Relaxed structures: SmPt2Ge2

Films of SmPt2Ge2 with (100) faces were cut to different thicknesses. Each has the bulk's composition, and bare surfaces. The in-plane lattice was held at the bulk's, and all atoms relaxed.

SmPt2Ge2 (P4/nmm), spin-polarized, relaxed in PBEsol (our DFT code):
{"group": "P4/nmm", "origin": 2, "cell": {"a": 4.319, "c": 10.011}, "sites": [["Ge", "2b", 0.25, 0.75, 0.5], ["Ge", "2c", 0.25, 0.25, 0.1308], ["Pt", "2a", 0.25, 0.75, 0], ["Pt", "2c", 0.25, 0.25, 0.3749], ["Sm", "2c", 0.25, 0.25, 0.7457]]}

SmPt2Ge2 (P4/nmm), spin-polarized, relaxed in r2SCAN (VASP):
{"group": "P4/nmm", "origin": 2, "cell": {"a": 4.377, "c": 9.968}, "sites": [["Ge", "2b", 0.25, 0.75, 0.5], ["Ge", "2c", 0.25, 0.25, 0.1291], ["Pt", "2a", 0.25, 0.75, 0], ["Pt", "2c", 0.25, 0.25, 0.377], ["Sm", "2c", 0.25, 0.25, 0.7461]]}

The (100) surface of SmPt2Ge2 (P4/nmm), 4.3 Å film, spin-polarized, relaxed in PBEsol (our DFT code):
10
Lattice="4.3192 0 0 0 10.0099 0 0 0 15.1597" pbc="T T F"
Ge 2.16 8.871 6.175
Ge 0 5.219 6.443
Sm 2.16 2.317 6.626
Pt 0 9.917 6.696
Pt 2.16 6.447 6.814
Pt 0 3.562 8.346
Pt 2.16 0.093 8.463
Sm 0 7.693 8.534
Ge 2.16 4.791 8.716
Ge 0 1.138 8.985
